Computed properties of Co2PdGeSi2 (P4/mmm)

Co2PdGeSi2 was built from Co2NiGeSi2 (P4/mmm; itself made from CoSi by substitution) by replacing Ni by Pd.

Structure relaxed by PBEsol in the program VASP. Also run on that structure: MS0 (VASP). Relaxed separately: the machine-learned potential MACE-MPA-0 and r2SCAN (GPAW).

Computing times, on virtual CPUs of a shared Intel Xeon server
Method | k-points | One run
PBEsol (VASP) | 13×13×4 | not given
MS0 (VASP) | 13×13×4 | not given
r2SCAN (GPAW) | 13×13×4 | 7 min on 8 CPUs
RPA@PBEsol (VASP) | n/a | not given
MACE-MPA-0 | n/a | under 1 s on 1 CPU
One run is the wall time to compute the 6-atom cell from scratch, at fixed geometry with those k-points, plus any analysis of its bands, orbitals and charges, which differs between methods. The RPA's time for a cell covers about twenty starts of its program, on the primitive cell and several k-meshes, which count as one run.

A machine-learned potential finds that this structure, once disturbed, distorts and gains at least 100 meV per atom. MS0 is the first meta-GGA “made simple”. The density of states is a broadened average over interpolated bands, and can be 20% or more from the value at the Fermi level itself. Bulk Co2PdGeSi2 was computed with parallel spins. At its relaxed geometry under PBEsol, the lower of two antiparallel starts ends within 15 meV per magnetic atom, so the true order is left open.

The crystal is tetragonal (P4/mmm). Its primitive cell in extended XYZ format, in Å:
6
Lattice="2.7833 0 0 0 2.7833 0 0 0 9.3726" pbc="T T T"
Si 1.392 1.392 1.756
Si 1.392 1.392 7.616
Co 0 0 3.043
Co 0 0 6.329
Pd 0 0 0
Ge 1.392 1.392 4.686

At 0 K, MACE-MPA-0 finds it unstable, with imaginary vibration at the zone centre (down to 70i cm⁻¹). The RPA's numerical error is about 5 meV per atom in a crystal with a clear gap and 15 in one without (40 in a magnetic metal), or at times three times that, so it doesn't resolve smaller differences. Its formation energies count from magnetic elements whose own energies can be 0.1 to 0.2 eV per atom off. In RPA@PBEsol (VASP), at the PBEsol geometry and so with some strain energy, this crystal's formation energy from the elements is −0.124 eV/atom.

Property | Method and value
Formation energy (eV/atom) | PBEsol gives −0.324, MACE-MPA-0 gives −0.244, r2SCAN gives −0.109
Spin moment per atom (μB) | PBEsol gives 0.16, MS0 gives 0.26, r2SCAN gives 0.25
Volume per atom (Å³) | PBEsol gives 12.10, MACE-MPA-0 gives 12.18, r2SCAN gives 12.29
Density of states at E_F (states/eV per atom) | PBEsol gives 0.67, MS0 gives 0.30, r2SCAN gives 0.35

It has no band gap in PBEsol, and the states at the Fermi level are mainly Co d.